Relaxed structures: V2AlC

In V2AlC, one Al atom in 8 was replaced by Ge or Cd. All runs used one cell of 32 atoms, in which the atoms and the lattice relaxed.

V2AlC (P63/mmc), relaxed in SOGGA (VASP):
{"group": "P6_3/mmc", "cell": {"a": 2.87, "c": 13.028}, "sites": [["Al", "2d", "1/3", "2/3", 0.75], ["C", "2a", 0, 0, 0], ["V", "4f", "1/3", "2/3", 0.0855]]}

V2AlC (P63/mmc), relaxed in r2SCAN+SOC (our DFT code):
{"group": "P6_3/mmc", "cell": {"a": 2.884, "c": 13.118}, "sites": [["Al", "2d", "1/3", "2/3", 0.75], ["C", "2a", 0, 0, 0], ["V", "4f", "1/3", "2/3", 0.0859]]}

V2AlC (P63/mmc), relaxed in HSEsol (our DFT code):
{"group": "P6_3/mmc", "cell": {"a": 2.848, "c": 12.944}, "sites": [["Al", "2c", "1/3", "2/3", 0.25], ["C", "2a", 0, 0, 0], ["V", "4f", "1/3", "2/3", 0.5858]]}

V2AlC (P63/mmc), relaxed in HSE06 (our DFT code):
{"group": "P6_3/mmc", "cell": {"a": 2.865, "c": 13.022}, "sites": [["Al", "2c", "1/3", "2/3", 0.25], ["C", "2a", 0, 0, 0], ["V", "4f", "1/3", "2/3", 0.5857]]}

Ge substituting for Al in V2AlC (P63/mmc), 1 in 8, relaxed in r2SCAN (our DFT code):
{"group": "P-6m2", "cell": {"a": 5.782, "c": 13.021}, "sites": [["Al", "1f", "2/3", "1/3", 0.5], ["Al", "3j", 0.5012, 0.0024, 0], ["Al", "3k", 0.1668, 0.3336, 0.5], ["C", "2h", "1/3", "2/3", 0.2482], ["C", "6n", 0.3329, 0.1665, 0.2492], ["Ge", "1a", 0, 0, 0], ["V", "2g", 0, 0, 0.3352], ["V", "2i", "2/3", "1/3", 0.1638], ["V", "6n", 0.0007, 0.5003, 0.3347], ["V", "6n", 0.1658, 0.3315, 0.1621]]}

Ge substituting for Al in V2AlC (P63/mmc), 1 in 8, relaxed in PBEsol (our DFT code):
{"group": "P-6m2", "cell": {"a": 5.764, "c": 12.934}, "sites": [["Al", "1f", "2/3", "1/3", 0.5], ["Al", "3j", 0.5013, 0.0026, 0], ["Al", "3k", 0.1668, 0.3337, 0.5], ["C", "2h", "1/3", "2/3", 0.248], ["C", "6n", 0.3329, 0.1664, 0.2492], ["Ge", "1a", 0, 0, 0], ["V", "2g", 0, 0, 0.3349], ["V", "2i", "2/3", "1/3", 0.1643], ["V", "6n", 0.0008, 0.5004, 0.3344], ["V", "6n", 0.1657, 0.3313, 0.1625]]}

Ge substituting for Al in V2AlC (P63/mmc), 1 in 8, relaxed in SOGGA (VASP):
{"group": "P-6m2", "cell": {"a": 5.749, "c": 12.936}, "sites": [["Al", "1f", "2/3", "1/3", 0.5], ["Al", "3j", 0.5013, 0.0025, 0], ["Al", "3k", 0.1668, 0.3336, 0.5], ["C", "2h", "1/3", "2/3", 0.2479], ["C", "6n", 0.3329, 0.1664, 0.2492], ["Ge", "1a", 0, 0, 0], ["V", "2g", 0, 0, 0.3349], ["V", "2i", "2/3", "1/3", 0.1641], ["V", "6n", 0.0008, 0.5004, 0.3344], ["V", "6n", 0.1656, 0.3312, 0.1623]]}

Ge substituting for Al in V2AlC (P63/mmc), 1 in 8, relaxed in r2SCAN+SOC (our DFT code):
{"group": "P-6m2", "cell": {"a": 5.782, "c": 13.023}, "sites": [["Al", "1f", "2/3", "1/3", 0.5], ["Al", "3j", 0.5012, 0.0025, 0], ["Al", "3k", 0.1668, 0.3336, 0.5], ["C", "2h", "1/3", "2/3", 0.2482], ["C", "6n", 0.3329, 0.1664, 0.2493], ["Ge", "1a", 0, 0, 0], ["V", "2g", 0, 0, 0.3353], ["V", "2i", "2/3", "1/3", 0.164], ["V", "6n", 0.0008, 0.5004, 0.3347], ["V", "6n", 0.1657, 0.3315, 0.1622]]}

Ge substituting for Al in V2AlC (P63/mmc), 1 in 8, relaxed in HSEsol (our DFT code):
{"group": "P-6m2", "cell": {"a": 5.717, "c": 12.822}, "sites": [["Al", "1f", "2/3", "1/3", 0.5], ["Al", "3j", 0.5012, 0.0023, 0], ["Al", "3k", 0.1668, 0.3337, 0.5], ["C", "2h", "1/3", "2/3", 0.2481], ["C", "6n", 0.3329, 0.1665, 0.2492], ["Ge", "1a", 0, 0, 0], ["V", "2g", 0, 0, 0.335], ["V", "2i", "2/3", "1/3", 0.1641], ["V", "6n", 0.0008, 0.5004, 0.3343], ["V", "6n", 0.1655, 0.331, 0.1624]]}

Ge substituting for Al in V2AlC (P63/mmc), 1 in 8, relaxed in HSE06 (our DFT code):
{"group": "P-6m2", "cell": {"a": 5.753, "c": 12.897}, "sites": [["Al", "1f", "2/3", "1/3", 0.5], ["Al", "3j", 0.5011, 0.0023, 0], ["Al", "3k", 0.1668, 0.3337, 0.5], ["C", "2h", "1/3", "2/3", 0.2482], ["C", "6n", 0.3329, 0.1665, 0.2493], ["Ge", "1a", 0, 0, 0], ["V", "2g", 0, 0, 0.335], ["V", "2i", "2/3", "1/3", 0.1642], ["V", "6n", 0.0007, 0.5004, 0.3343], ["V", "6n", 0.1655, 0.3311, 0.1626]]}

Cd substituting for Al in V2AlC (P63/mmc), 1 in 8, relaxed in r2SCAN (our DFT code):
{"group": "P-6m2", "cell": {"a": 5.79, "c": 13.213}, "sites": [["Al", "1f", "2/3", "1/3", 0.5], ["Al", "3j", 0.0014, 0.5007, 0], ["Al", "3k", 0.1664, 0.3328, 0.5], ["C", "2h", "1/3", "2/3", 0.2524], ["C", "6n", 0.3337, 0.1668, 0.2516], ["Cd", "1a", 0, 0, 0], ["V", "2g", 0, 0, 0.3366], ["V", "2i", "2/3", "1/3", 0.1665], ["V", "6n", 0.168, 0.3359, 0.1685], ["V", "6n", 0.5005, 0.001, 0.337]]}

Cd substituting for Al in V2AlC (P63/mmc), 1 in 8, relaxed in PBEsol (our DFT code):
{"group": "P-6m2", "cell": {"a": 5.778, "c": 13.111}, "sites": [["Al", "1f", "2/3", "1/3", 0.5], ["Al", "3j", 0.0009, 0.5005, 0], ["Al", "3k", 0.1663, 0.3327, 0.5], ["C", "2h", "1/3", "2/3", 0.2526], ["C", "6n", 0.3337, 0.1668, 0.2516], ["Cd", "1a", 0, 0, 0], ["V", "2g", 0, 0, 0.3359], ["V", "2i", "2/3", "1/3", 0.1672], ["V", "6n", 0.168, 0.3359, 0.169], ["V", "6n", 0.5005, 0.0009, 0.3363]]}

Cd substituting for Al in V2AlC (P63/mmc), 1 in 8, relaxed in SOGGA (VASP):
{"group": "P-6m2", "cell": {"a": 5.764, "c": 13.112}, "sites": [["Al", "1f", "2/3", "1/3", 0.5], ["Al", "3j", 0.0008, 0.5004, 0], ["Al", "3k", 0.1664, 0.3327, 0.5], ["C", "2h", "1/3", "2/3", 0.2525], ["C", "6n", 0.3337, 0.1668, 0.2516], ["Cd", "1a", 0, 0, 0], ["V", "2g", 0, 0, 0.3359], ["V", "2i", "2/3", "1/3", 0.1671], ["V", "6n", 0.1679, 0.3359, 0.1689], ["V", "6n", 0.5005, 0.0009, 0.3364]]}

Cd substituting for Al in V2AlC (P63/mmc), 1 in 8, relaxed in r2SCAN+SOC (our DFT code):
{"group": "P-6m2", "cell": {"a": 5.79, "c": 13.213}, "sites": [["Al", "1f", "2/3", "1/3", 0.5], ["Al", "3j", 0.0013, 0.5006, 0], ["Al", "3k", 0.1664, 0.3328, 0.5], ["C", "2h", "1/3", "2/3", 0.2524], ["C", "6n", 0.3336, 0.1668, 0.2517], ["Cd", "1a", 0, 0, 0], ["V", "2g", 0, 0, 0.3366], ["V", "2i", "2/3", "1/3", 0.1666], ["V", "6n", 0.1679, 0.3358, 0.1685], ["V", "6n", 0.5004, 0.0009, 0.337]]}

Cd substituting for Al in V2AlC (P63/mmc), 1 in 8, relaxed in HSEsol (our DFT code):
{"group": "P-6m2", "cell": {"a": 5.719, "c": 13.04}, "sites": [["Al", "1f", "2/3", "1/3", 0.5], ["Al", "3j", 0.0011, 0.5006, 0], ["Al", "3k", 0.1663, 0.3327, 0.5], ["C", "2h", "1/3", "2/3", 0.2524], ["C", "6n", 0.3336, 0.1668, 0.2517], ["Cd", "1a", 0, 0, 0], ["V", "2g", 0, 0, 0.3362], ["V", "2i", "2/3", "1/3", 0.1669], ["V", "6n", 0.1679, 0.3357, 0.1688], ["V", "6n", 0.5005, 0.001, 0.3367]]}

Cd substituting for Al in V2AlC (P63/mmc), 1 in 8, relaxed in HSE06 (our DFT code):
{"group": "P-6m2", "cell": {"a": 5.753, "c": 13.125}, "sites": [["Al", "1f", "2/3", "1/3", 0.5], ["Al", "3j", 0.0014, 0.5007, 0], ["Al", "3k", 0.1663, 0.3327, 0.5], ["C", "2h", "1/3", "2/3", 0.2525], ["C", "6n", 0.3336, 0.1668, 0.2517], ["Cd", "1a", 0, 0, 0], ["V", "2g", 0, 0, 0.3363], ["V", "2i", "2/3", "1/3", 0.1669], ["V", "6n", 0.1679, 0.3359, 0.169], ["V", "6n", 0.5006, 0.0011, 0.3368]]}
